Orthorhombic LiNbV2O8 from first principles

The starting structure is that of NaNb3O8 (Pmmn), with the Nb on one of its sites replaced by V, and Na replaced by Li.

VASP relaxed the atoms and the lattice in PBE+U, with PBE PAW potentials (Li_sv, O, V_pv, Nb_pv), a 520 eV cutoff, Gaussian smearing of 0.05 eV, U = 3.25 eV on V d and 6×3×2 k-points along the computed cell's own vectors. r2SCAN was run once at that geometry, with no U, from the same starting spins. The spins are collinear and spin–orbit coupling is left out, so no moment has an orbital part. An atom's moment is the part within a sphere round it, so the atoms' moments needn't add up to the cell's.

Computing times, on virtual CPUs of a shared Intel Xeon server
Method | k-points | Work | Runs | Total CPU time
PBE+U (VASP) | 6×3×2 | 1 cell of 24 atoms, relaxed | 4 | 2.3 h
r2SCAN (VASP) | 6×3×2 | 1 cell of 24 atoms, fixed geometry | 1 | 79 min
A total includes any relaxation, mostly from another method's geometry, and further runs for band edges, spin states, other properties or references, whose cells and meshes can differ.

A machine-learned potential finds that the relaxed structure, once disturbed, distorts and gains about 12 meV per atom or more. The PBE+U formation energy is against the pure elements, each relaxed by the same method but with no U on V. It includes the fitted corrections of Wang et al. (2021) that the Materials Project uses: −0.687 eV for each O and −1.700 eV for each V. In a test on known compounds, such values lay typically 0.05 eV per atom from measured enthalpies, and over 0.18 in one case of ten. It doesn't show whether the crystal is stable against other compounds.

The crystal is orthorhombic (Pmmn). Its 24-atom cell in POSCAR format:
LiNbV2O8
1.0
3.6772 0 0
0 8.4129 0
0 0 9.7753
Li O V Nb
2 16 4 2
Direct
0.5 0 0.9411
0 0.5 0.0589
0.5 0.672 0.1153
0 0.1653 0.603
0.5 0.3349 0.7173
0 0.8347 0.603
0 0.5 0.591
0 0.5 0.8623
0.5 0.6653 0.397
0.5 0.328 0.1153
0.5 0.3347 0.397
0.5 0 0.1377
0.5 0 0.409
0 0.172 0.8847
0.5 0.6651 0.7173
0 0.8349 0.2828
0 0.828 0.8847
0 0.1651 0.2828
0.5 0.808 0.2369
0 0.308 0.7631
0 0.692 0.7631
0.5 0.192 0.2369
0 0 0.4815
0.5 0.5 0.5185

Spin moments in μB, in the same order of atoms:
PBE+U: 0.00 0.00 0.00 0.00 0.00 0.00 0.00 0.00 0.00 0.00 0.00 0.00 0.00 0.00 0.00 0.00 0.00 0.00 0.00 0.00 0.00 0.00 0.00 0.00
r2SCAN: 0.00 0.00 0.00 0.00 0.00 0.00 0.00 0.00 0.00 0.00 0.00 0.00 0.00 0.00 0.00 0.00 0.00 0.00 0.00 0.00 0.00 0.00 0.00 0.00

Property | Method and value
Net spin moment of the 24-atom cell | PBE+U gives 0.00 μB, r2SCAN gives 0.00 μB
Formation energy | PBE+U gives −2.528 eV/atom
Volume | PBE+U gives 12.60 Å³ per atom

In PBE+U the state given has no atom with a moment of 0.1 μB or more, and a gap at the computed k-points. Its spins started with sizes of 3 μB on V and 0.6 μB on Nb. The crystal was first relaxed from a start with parallel spins, and two other patterns of signs were then tried at that geometry. Both ended with much the same moments as the first. An order that wasn't tried may lie lower. The relaxation kept the symmetry of the atoms and their starting spins. Any distortions of under 0.02 Å were then averaged out.